Computed properties of MgZrIrAl (F-43m)

This crystal was derived from MgZrIrIn (F-43m) by replacing In by Al.

The geometry is from r2SCAN (VASP, 450 eV cutoff) under symmetry constraints. Values from the hybrid HSE06 (VASP) follow a separate relaxation.

Computing times, on virtual CPUs of a shared Intel Xeon server
Method | k-points | One run
r2SCAN (VASP) | 8×8×8 | 38 s on 1 CPU
TM (VASP) | 8×8×8 | 57 s on 1 CPU
HSE06 (VASP) | 4×4×4 | 2.7 min on 4 CPUs
CAM-B3LYP (VASP) | 4×4×4 | 1.8 min on 8 CPUs
One run is the wall time to compute the 4-atom cell from scratch, at fixed geometry with those k-points, plus any analysis of its bands, orbitals and charges, which differs between methods. Semilocal runs correct the energies, forces and stresses of HSE06 (VASP) and CAM-B3LYP (VASP) for a coarse k-mesh, and a single run's time leaves them out.

Spin-orbit coupling is left out of the gap, though the crystal holds Ir. A mobility here is the drift mobility that phonons alone allow, with no impurities, defects or alloy disorder; a Hall mobility can be 0.6 to 2 times that. It is from the Boltzmann equation at the r2SCAN geometry, with bands fitted to a separate HSE06 run and spin–orbit coupling added. The phonons and couplings are PBEsol's, as the program for them takes no meta-GGA. The phonons are adjusted to match the speeds of sound and zone-centre vibrations of r2SCAN (VASP), and PBEsol's permittivity is lowered by a rule tuned to measured ones. In tests with r2SCAN the mobility was 0.7 to 1.2 times the highest measured one for the purest crystals (Si, Ge, GaAs and InP). Across 33 crystals this ratio was typically 1.3, as it was with PBEsol, and between 0.8 and 5 in four cases out of five. A change of under about 10% can be numerical. The HSE06 k-mesh is coarse, which can put its gap about 0.05 eV off.

{"space_group": "F-43m (No. 216)", "abc_angstrom": [6.42, 6.42, 6.42], "angles": [90, 90, 90], "sites": [["Mg", "4a", 0, 0, 0], ["Zr", "4c", 0.25, 0.25, 0.25], ["Al", "4d", 0.25, 0.25, 0.75], ["Ir", "4b", 0, 0, 0.5]]}

At 0 K, r2SCAN finds no imaginary vibration at the zone centre.

Method | Band gap (eV) | Formation energy (eV/atom) | Volume per atom (Å³) | Electron mobility at 300 K (mean over directions), in cm²/(V s)
r2SCAN | 1.15 | −0.752 | 16.54 | 29.0
HSE06 | 1.46 | −0.806 | 16.41 | n/a

In r2SCAN the gap is indirect; the valence edge is mainly Ir d and Zr d; the conduction edge is mainly Ir d. CAM-B3LYP typically makes a semiconductor's gap 2.5 eV too wide. The hybrid CAM-B3LYP in the program VASP disagrees on the band gap, giving 3.79 eV. Local-orbital BLYP in the program SIESTA disagrees on the band gap, giving 0.78 eV.